Relaxed structures: ZnGa2SSe3

In ZnGa2SSe3, a fraction x of the Se atoms was replaced by Te. Every composition used one cell of 7 atoms with 3 of these sites, and the atoms and the lattice relaxed.

ZnGa2SSe3 (P1), relaxed in PBEsol+D3(BJ) (VASP):
7
Lattice="5.3573 0.0047 -0.0026 -0.0515 5.3732 0.005 -2.6138 -2.71 5.2955" pbc="T T T"
Ga 2.716 2.754 0.009
Se 4.164 1.514 1.468
Se 1.23 3.929 1.475
Ga 2.697 0.062 2.695
Se -1.142 -1.411 3.858
S 1.314 1.406 3.929
Zn 2.693 2.669 5.293

ZnGa2SSe3 (P1), relaxed in MS-B86bl (VASP):
7
Lattice="5.5514 -0.0008 0.0087 -0.059 5.5683 -0.0154 -2.6945 -2.8257 5.4629" pbc="T T T"
Ga 2.814 2.858 0.002
Se 1.329 4.129 1.449
Se 4.216 1.497 1.466
Ga 2.798 0.024 2.788
Se -1.226 -1.403 4.021
S 1.443 1.36 4.111
Zn -2.673 -2.797 5.459

ZnGa2STeSe2 (P1), relaxed in PBEsol (our DFT code):
7
Lattice="5.5731 0.0589 0.0541 0.0005 5.5483 -0.0299 -2.6909 -2.8584 5.491" pbc="T T T"
Ga 2.893 2.909 0.042
Zn 5.541 5.558 0.06
Se 4.277 1.553 1.518
Se 1.388 4.136 1.49
Ga 2.785 0.119 2.793
Te -1.131 -1.538 3.964
S 1.465 1.422 4.17

ZnGa2STeSe2 (P1), relaxed in PBEsol+D3(BJ) (VASP):
7
Lattice="5.4804 0.0534 0.0345 -0.0041 5.4618 -0.0104 -2.6625 -2.7928 5.4145" pbc="T T T"
Ga 2.852 2.87 0.042
Zn 5.435 5.456 0.06
Se 4.244 1.547 1.509
Se 1.338 4.035 1.502
Ga 2.723 0.133 2.747
Te -1.106 -1.52 3.903
S 1.387 1.45 4.069

ZnGa2STeSe2 (P1), relaxed in MS-B86bl (VASP):
7
Lattice="5.6847 0.0587 0.064 -0.0009 5.672 -0.0414 -2.7351 -2.9322 5.5837" pbc="T T T"
Ga 2.939 2.968 0.042
Zn -0.011 5.642 -0.01
Se 4.305 1.551 1.519
Se 1.453 4.266 1.478
Ga 2.844 0.107 2.847
Te -1.175 -1.538 4.048
S 1.543 1.388 4.284

ZnGa2STe2Se (P1), relaxed in PBEsol (our DFT code):
7
Lattice="5.7028 -0.0949 0 -0.1551 5.7646 0.0016 -2.7288 -2.8622 5.5236" pbc="T T T"
Te 4.439 1.549 1.521
Te 1.205 4.183 1.527
Ga 2.871 0.015 2.908
Se -1.28 -1.388 4.053
S 1.459 1.384 4.129
Zn 2.819 2.802 5.44
Ga 0.117 0.041 5.476

ZnGa2STe2Se (P1), relaxed in MS-B86bl (VASP):
7
Lattice="5.8076 -0.1087 0.0031 -0.1702 5.8688 -0.0097 -2.77 -2.9187 5.652" pbc="T T T"
Te 4.468 1.529 1.519
Te 1.25 4.288 1.513
Ga 2.927 -0.011 2.977
Se -1.325 -1.373 4.179
S 1.523 1.348 4.249
Ga 0.127 0.042 5.611
Zn 2.87 2.844 5.56

ZnGa2STe2Se (P1), relaxed in PBEsol+D3(BJ) (SIESTA):
7
Lattice="5.6619 -0.0614 -0.0134 -0.1209 5.7193 0.0132 -2.7387 -2.845 5.455" pbc="T T T"
Te 4.457 1.585 1.534
Te 1.197 4.121 1.556
Ga 2.837 0.048 2.86
Se -1.247 -1.41 3.987
S 1.385 1.442 4.027
Ga 0.116 0.06 5.413
Zn 2.794 2.79 5.353

ZnGa2STe3 (P1), relaxed in PBEsol (our DFT code):
7
Lattice="5.7912 -0.0479 0.0383 -0.1088 5.813 -0.0157 -2.7582 -2.9261 5.6764" pbc="T T T"
Te 4.512 1.577 1.573
Te 1.293 4.235 1.567
Ga 2.87 0.093 2.969
Te -1.232 -1.49 4.126
S 1.511 1.434 4.289
Ga 0.221 0.078 5.665
Zn 2.881 2.758 5.658

ZnGa2STe3 (P1), relaxed in PBEsol+D3(BJ) (VASP):
7
Lattice="5.6971 -0.0252 0.0168 -0.0852 5.7139 0.0038 -2.7448 -2.8685 5.5824" pbc="T T T"
Te 4.482 1.582 1.564
Te 1.269 4.135 1.578
Ga 2.804 0.123 2.904
Te -1.209 -1.483 4.055
S 1.431 1.474 4.176
Ga 0.209 0.106 5.567
Zn 2.815 2.729 5.557

ZnGa2STe3 (P1), relaxed in MS-B86bl (VASP):
7
Lattice="5.9125 -0.0562 0.0501 -0.1185 5.9193 -0.0166 -2.8013 -2.9765 5.7677" pbc="T T T"
Te 4.558 1.582 1.578
Te 1.36 4.353 1.565
Ga 2.945 0.089 3.027
Te -1.278 -1.487 4.21
S 1.596 1.402 4.405
Ga 0.217 0.065 5.75
Zn 2.948 2.82 5.773
